Relaxed structures: Pd11AuAl18

A second Au atom was put on Pd sites at different distances from the first, in Au-doped Pd2Al3. All runs used one cell of 30 atoms, in which the atoms and the lattice relaxed.

Pd11AuAl18 (P31m), relaxed in r2SCAN (VASP):
{"group": "P31m", "cell": {"a": 7.303, "c": 10.386}, "sites": [["Al", "1a", 0, 0, 0.3288], ["Al", "1a", 0, 0, 0.8197], ["Al", "2b", "1/3", "2/3", 0.3241], ["Al", "2b", "1/3", "2/3", 0.8221], ["Al", "3c", 0, 0.3337, 0.501], ["Al", "3c", 0, 0.3379, 0.9939], ["Al", "3c", 0, 0.6565, 0.1788], ["Al", "3c", 0, 0.6665, 0.6769], ["Au", "1a", 0, 0, 0.0858], ["Pd", "1a", 0, 0, 0.579], ["Pd", "2b", "1/3", "2/3", 0.0785], ["Pd", "2b", "1/3", "2/3", 0.5793], ["Pd", "3c", 0, 0.6666, 0.4212], ["Pd", "3c", 0, 0.6696, 0.9211]]}

Pd11AuAl18 (P31m), relaxed in PBE (VASP):
{"group": "P31m", "cell": {"a": 7.355, "c": 10.476}, "sites": [["Al", "1a", 0, 0, 0.3289], ["Al", "1a", 0, 0, 0.8193], ["Al", "2b", "1/3", "2/3", 0.3237], ["Al", "2b", "1/3", "2/3", 0.8218], ["Al", "3c", 0, 0.3336, 0.6773], ["Al", "3c", 0, 0.344, 0.1791], ["Al", "3c", 0, 0.6621, 0.9935], ["Al", "3c", 0, 0.6663, 0.5011], ["Au", "1a", 0, 0, 0.0866], ["Pd", "1a", 0, 0, 0.5791], ["Pd", "2b", "1/3", "2/3", 0.0786], ["Pd", "2b", "1/3", "2/3", 0.5794], ["Pd", "3c", 0, 0.3303, 0.9209], ["Pd", "3c", 0, 0.3334, 0.4211]]}

Pd5AuAl9 (C2/m), close pair, relaxed in r2SCAN (VASP):
{"group": "C2/m", "cell": {"a": 7.333, "b": 12.696, "c": 10.381, "beta": 90.01}, "sites": [["Al", "2a", 0, 0, 0], ["Al", "2c", 0, 0, 0.5], ["Al", "4g", 0, 0.3293, 0], ["Al", "4h", 0, 0.333, 0.5], ["Al", "4i", 0.1667, 0.5, 0.67], ["Al", "4i", 0.1765, 0.5, 0.1812], ["Al", "8j", 0.1612, 0.1719, 0.1792], ["Al", "8j", 0.1667, 0.1668, 0.6753], ["Au", "4i", 0.1653, 0.5, 0.9127], ["Pd", "4i", 0.1667, 0.5, 0.4208], ["Pd", "8j", 0.1666, 0.1667, 0.4207], ["Pd", "8j", 0.1681, 0.1654, 0.9211]]}

Pd5AuAl9 (C2/m), close pair, relaxed in PBE (VASP):
{"group": "C2/m", "cell": {"a": 7.385, "b": 12.784, "c": 10.479, "beta": 90.01}, "sites": [["Al", "2a", 0, 0, 0], ["Al", "2c", 0, 0, 0.5], ["Al", "4g", 0, 0.3294, 0], ["Al", "4h", 0, 0.333, 0.5], ["Al", "4i", 0.1668, 0.5, 0.6698], ["Al", "4i", 0.1771, 0.5, 0.1816], ["Al", "8j", 0.1609, 0.1721, 0.1795], ["Al", "8j", 0.1667, 0.1668, 0.6755], ["Au", "4i", 0.1653, 0.5, 0.9117], ["Pd", "4i", 0.1668, 0.5, 0.4207], ["Pd", "8j", 0.1666, 0.1667, 0.4207], ["Pd", "8j", 0.1681, 0.1654, 0.9208]]}

Pd5AuAl9 (P31m), middle pair, relaxed in r2SCAN (VASP):
{"group": "P31m", "cell": {"a": 7.331, "c": 10.377}, "sites": [["Al", "1a", 0, 0, 0.326], ["Al", "1a", 0, 0, 0.8215], ["Al", "2b", "1/3", "2/3", 0.3302], ["Al", "2b", "1/3", "2/3", 0.8195], ["Al", "3c", 0, 0.323, 0.1802], ["Al", "3c", 0, 0.3333, 0.6763], ["Al", "3c", 0, 0.667, 0.5019], ["Al", "3c", 0, 0.6712, 0.9877], ["Au", "2b", "1/3", "2/3", 0.0858], ["Pd", "1a", 0, 0, 0.0782], ["Pd", "1a", 0, 0, 0.5797], ["Pd", "2b", "1/3", "2/3", 0.5795], ["Pd", "3c", 0, 0.3334, 0.4212], ["Pd", "3c", 0, 0.3363, 0.9208]]}

Pd5AuAl9 (P31m), middle pair, relaxed in PBE (VASP):
{"group": "P31m", "cell": {"a": 7.382, "c": 10.475}, "sites": [["Al", "1a", 0, 0, 0.3258], ["Al", "1a", 0, 0, 0.8212], ["Al", "2b", "1/3", "2/3", 0.3304], ["Al", "2b", "1/3", "2/3", 0.8192], ["Al", "3c", 0, 0.3225, 0.1806], ["Al", "3c", 0, 0.3332, 0.6766], ["Al", "3c", 0, 0.667, 0.5021], ["Al", "3c", 0, 0.6713, 0.9869], ["Au", "2b", "1/3", "2/3", 0.0867], ["Pd", "1a", 0, 0, 0.0784], ["Pd", "1a", 0, 0, 0.5798], ["Pd", "2b", "1/3", "2/3", 0.5796], ["Pd", "3c", 0, 0.3333, 0.4213], ["Pd", "3c", 0, 0.3364, 0.9203]]}

Pd5AuAl9 (P31m), far pair, relaxed in r2SCAN (VASP):
{"group": "P31m", "cell": {"a": 7.333, "c": 5.186}, "sites": [["Al", "1a", 0, 0, 0.3466], ["Al", "2b", "1/3", "2/3", 0.3525], ["Al", "3c", 0, 0.3435, 0.6437], ["Al", "3c", 0, 0.6619, 0.0104], ["Au", "1a", 0, 0, 0.8282], ["Pd", "2b", "1/3", "2/3", 0.8419], ["Pd", "3c", 0, 0.3307, 0.158]]}

Pd5AuAl9 (P31m), far pair, relaxed in PBE (VASP):
{"group": "P31m", "cell": {"a": 7.385, "c": 5.234}, "sites": [["Al", "1a", 0, 0, 0.3463], ["Al", "2b", "1/3", "2/3", 0.3531], ["Al", "3c", 0, 0.3441, 0.643], ["Al", "3c", 0, 0.6618, 0.0112], ["Au", "1a", 0, 0, 0.8266], ["Pd", "2b", "1/3", "2/3", 0.8416], ["Pd", "3c", 0, 0.3306, 0.1584]]}
